Crystal record: Fe2AlGa3O8 (R-3m)

Fe2AlGa3O8 was derived from CuAl2O4 (Fd-3m) by replacing 75% of the Al by Ga in an ordered pattern, then replacing Cu by Fe.

Method
We optimised the atoms and lattice with plane-wave PBEsol in our DFT code, keeping the symmetry. For comparison we relaxed it with the machine-learned potential MACE-MPA-0.

Computing times, on virtual CPUs of a shared AMD EPYC server
Method | k-points | One run
PBEsol (our DFT code) | 7×7×7 | 64 s on 1 CPU
r2SCAN (our DFT code) | 7×7×7 | 75 s on 1 CPU
v2-sregTM (VASP) | 7×7×7 | not given
MACE-MPA-0 | n/a | under 1 s on 1 CPU
PBEsol+DMFT (w2dynamics) | 8×8×8 | not given
One run is the wall time to compute the 14-atom cell from scratch, at fixed geometry with those k-points, plus any analysis of its bands, orbitals and charges, which differs between methods. DMFT's k-points and times are for primitive cells, which can have fewer atoms, and one run covers its bands and all the iterations of its loop.

PBEsol often misses the gap of magnetic compounds like this one. Bulk Fe2AlGa3O8 was computed with parallel spins. At its relaxed geometry under PBEsol, the lower of two antiparallel starts ends about 25 meV per magnetic atom lower, so the moment, gap and stability given are not the ground state's. A review of the runs doubts the band gap from r2SCAN (our DFT code), as the run may have ended in a false, metastable or unconverged electronic or spin state.

Structure
The crystal is trigonal (R-3m). Its primitive cell in POSCAR format:
Fe2AlGa3O8
1.0
0 4.1713 4.1713
4.1421 0.0293 4.1421
4.1713 4.1713 0
O Ga Al Fe
8 3 1 2
Direct
0.8927 0.8775 0.8927
0.3573 0.3725 0.3573
0.9129 0.3725 0.3573
0.3371 0.8775 0.8927
0.8927 0.8775 0.3371
0.3573 0.3725 0.9129
0.3635 0.9095 0.3635
0.8865 0.3405 0.8865
0.125 0.125 0.125
0.625 0.125 0.125
0.125 0.125 0.625
0.125 0.625 0.125
0.7487 0.7539 0.7487
0.5013 0.4961 0.5013

Stability
At 0 K, PBEsol finds no imaginary vibration at the zone centre, though r2SCAN in our DFT code finds it unstable in this magnetic order.

Properties
Method | Formation energy (eV/atom) | Spin moment per atom (μB) | Volume per atom (Å³) | Bulk modulus (GPa)
PBEsol | −1.816 | 0.57 | 10.26 | 189
MACE-MPA-0 | n/a | n/a | 10.86 | 168

It has no band gap in PBEsol, and the states at the Fermi level are mainly Fe d. LDA in the program GPAW has no result, as it didn't converge within the allowed steps. The hybrid HSE06 in our DFT code has no result, as its electronic state failed the program's own checks. Dynamical mean-field theory (PBEsol+DMFT in w2dynamics; U = 7.2 eV and J = 0.82 eV on Fe d; a static U of 8 eV on O p) describes the paramagnet at 600 K. Such results depend on U and J. The paramagnet is an insulator, but the Monte Carlo doesn't settle the size of its gap. It has unscreened d moments of up to 3.8 μB.